Relaxed structures: Mn2Pt9Pd

One point defect at a time was put into Mn2Pt9Pd: Pd vacancy; Pt vacancy (site 1 of 4). The perfect cell has 48 atoms. Its lattice was held, and the atoms relaxed.

Mn2Pt9Pd (P4/mmm), spin-polarized, relaxed in r2SCAN:
{"group": "P4/mmm", "cell": {"a": 3.915, "c": 11.767}, "sites": [["Mn", "2g", 0, 0, 0.3333], ["Pd", "1a", 0, 0, 0], ["Pt", "1c", 0.5, 0.5, 0], ["Pt", "2e", 0, 0.5, 0.5], ["Pt", "2h", 0.5, 0.5, 0.3348], ["Pt", "4i", 0, 0.5, 0.1699]]}

Mn2Pt9Pd (P4/mmm), spin-polarized, relaxed in PBEsol:
{"group": "P4/mmm", "cell": {"a": 3.881, "c": 11.66}, "sites": [["Mn", "2g", 0, 0, 0.3329], ["Pd", "1a", 0, 0, 0], ["Pt", "1c", 0.5, 0.5, 0], ["Pt", "2e", 0, 0.5, 0.5], ["Pt", "2h", 0.5, 0.5, 0.3354], ["Pt", "4i", 0, 0.5, 0.1711]]}

A neutral Pd vacancy in Mn2Pt9Pd (P4/mmm), 48-atom cell, spin-polarized, relaxed in r2SCAN:
{"group": "I4/mmm", "cell": {"a": 7.83, "c": 23.534}, "sites": [["Mn", "4e", 0, 0, 0.1663], ["Mn", "4e", 0, 0, 0.3338], ["Mn", "8g", 0, 0.5, 0.1658], ["Pd", "2b", 0, 0, 0.5], ["Pd", "4c", 0, 0.5, 0], ["Pt", "8h", 0.245, 0.245, 0], ["Pt", "16m", 0.2495, 0.2495, 0.1666], ["Pt", "16n", 0, 0.2456, 0.0829], ["Pt", "16n", 0, 0.25, 0.25], ["Pt", "16n", 0, 0.2511, 0.416]]}

A neutral Pd vacancy in Mn2Pt9Pd (P4/mmm), 48-atom cell, spin-polarized, relaxed in PBEsol:
{"group": "I4/mmm", "cell": {"a": 7.762, "c": 23.319}, "sites": [["Mn", "4e", 0, 0, 0.1659], ["Mn", "4e", 0, 0, 0.3343], ["Mn", "8g", 0, 0.5, 0.1658], ["Pd", "2b", 0, 0, 0.5], ["Pd", "4c", 0, 0.5, 0], ["Pt", "8h", 0.2454, 0.2454, 0], ["Pt", "16m", 0.2494, 0.2494, 0.167], ["Pt", "16n", 0, 0.2457, 0.0836], ["Pt", "16n", 0, 0.2499, 0.2501], ["Pt", "16n", 0, 0.2512, 0.4154]]}

A neutral Pt vacancy (site 1 of 4) in Mn2Pt9Pd (P4/mmm), 48-atom cell, spin-polarized, relaxed in r2SCAN:
{"group": "I4/mmm", "cell": {"a": 7.83, "c": 23.534}, "sites": [["Mn", "16m", 0.2495, 0.2495, 0.3337], ["Pd", "8h", 0.2432, 0.2432, 0], ["Pt", "2b", 0, 0, 0.5], ["Pt", "4c", 0, 0.5, 0], ["Pt", "4e", 0, 0, 0.1668], ["Pt", "4e", 0, 0, 0.3333], ["Pt", "8g", 0, 0.5, 0.1673], ["Pt", "16n", 0, 0.2468, 0.0843], ["Pt", "16n", 0, 0.2498, 0.2498], ["Pt", "16n", 0, 0.2512, 0.4161]]}

A neutral Pt vacancy (site 1 of 4) in Mn2Pt9Pd (P4/mmm), 48-atom cell, spin-polarized, relaxed in PBEsol:
{"group": "I4/mmm", "cell": {"a": 7.762, "c": 23.319}, "sites": [["Mn", "16m", 0.2497, 0.2497, 0.3341], ["Pd", "8h", 0.2425, 0.2425, 0], ["Pt", "2b", 0, 0, 0.5], ["Pt", "4c", 0, 0.5, 0], ["Pt", "4e", 0, 0, 0.167], ["Pt", "4e", 0, 0, 0.333], ["Pt", "8g", 0, 0.5, 0.1675], ["Pt", "16n", 0, 0.2474, 0.0849], ["Pt", "16n", 0, 0.2498, 0.2499], ["Pt", "16n", 0, 0.251, 0.4157]]}
